Trigonal Ba3ScFeO6 from first principles

The starting structure is that of Sr3ScNiO6 (R-3c), with Ni replaced by Fe, and Sr replaced by Ba.

VASP relaxed the atoms and the lattice in PBE+U, with PBE PAW potentials (O, Sc_sv, Fe_pv, Ba_sv_GW), a 520 eV cutoff, Gaussian smearing of 0.05 eV, U = 5.3 eV on Fe d and 3×3×3 k-points along the computed cell's own vectors. r2SCAN was run once at that geometry, with no U, from the same starting spins. The spins are collinear and spin–orbit coupling is left out, so no moment has an orbital part. An atom's moment is the part within a sphere round it, so the atoms' moments needn't add up to the cell's. In a test, such moments on V to Ni lay typically 0.2 to 0.4 μB from measured ordered moments. In a test, a search of spin orders like the one below ended with antiparallel spins for three in four known antiferromagnets, and with parallel ones for seven in eight ferromagnets.

Computing times, on virtual CPUs of a shared server
Method | k-points | Work | Runs | Total CPU time
PBE+U (VASP) | 3×3×3 | 1 cell of 22 atoms, relaxed | 4 | 45 min
r2SCAN (VASP) | 3×3×3 | 1 cell of 22 atoms, fixed geometry | 1 | 19 min
A total includes any relaxation, mostly from another method's geometry, and further runs for band edges, spin states, other properties or references, whose cells and meshes can differ.

The PBE+U formation energy is against the pure elements, each relaxed by the same method but with no U on Fe. It includes the fitted corrections of Wang et al. (2021) that the Materials Project uses: −0.687 eV for each O and −2.256 eV for each Fe. In a test on known compounds, such values lay typically 0.05 eV per atom from measured enthalpies, and over 0.18 in one case of ten. It doesn't show whether the crystal is stable against other compounds.

The crystal is trigonal (R-3c). Its 22-atom cell in fractional coordinates:
a, b, c = 7.059, 7.059, 7.059 Å; α, β, γ = 94.24°, 94.24°, 94.24°
O 0.2812 0.0993 0.9741
O 0.0993 0.9741 0.2812
O 0.9741 0.2812 0.0993
O 0.5259 0.4007 0.2188
O 0.4007 0.2188 0.5259
O 0.2188 0.5259 0.4007
O 0.7188 0.9007 0.0259
O 0.9007 0.0259 0.7188
O 0.0259 0.7188 0.9007
O 0.4741 0.5993 0.7812
O 0.7812 0.4741 0.5993
O 0.5993 0.7812 0.4741
Sc 0.25 0.25 0.25
Sc 0.75 0.75 0.75
Fe 0 0 0
Fe 0.5 0.5 0.5
Ba 0.8869 0.6131 0.25
Ba 0.25 0.8869 0.6131
Ba 0.75 0.1131 0.3869
Ba 0.1131 0.3869 0.75
Ba 0.6131 0.25 0.8869
Ba 0.3869 0.75 0.1131

Spin moments in μB, in the same order of atoms:
PBE+U: 0.09 0.09 0.09 −0.09 −0.09 −0.09 0.09 0.09 0.09 −0.09 −0.09 −0.09 0.00 0.00 4.23 −4.23 0.00 0.00 0.00 0.00 0.00 0.00
r2SCAN: 0.12 0.12 0.12 −0.12 −0.12 −0.12 0.12 0.12 0.12 −0.12 −0.12 −0.12 0.00 0.00 4.06 −4.06 0.00 0.00 0.00 0.00 0.00 0.00

Net spin moment of the 22-atom cell: PBE+U gives 0.00 μB, r2SCAN gives 0.00 μB
Formation energy: PBE+U gives −2.956 eV/atom
Volume: PBE+U gives 15.85 Å³ per atom

In PBE+U the state given has antiparallel spins that cancel, and a gap at the computed k-points. Its spins started with sizes of 5 μB on Fe. The crystal was first relaxed from a start with parallel spins, and one other pattern of signs was then tried at that geometry. That lay 1 meV per atom of Fe below the first state, so it was relaxed in its turn and is the one given. The first had parallel spins, with a net moment of 10.00 μB for this cell. So small a difference leaves the true order open. The relaxation kept the symmetry of the atoms and their starting spins. Any distortions of under 0.02 Å were then averaged out.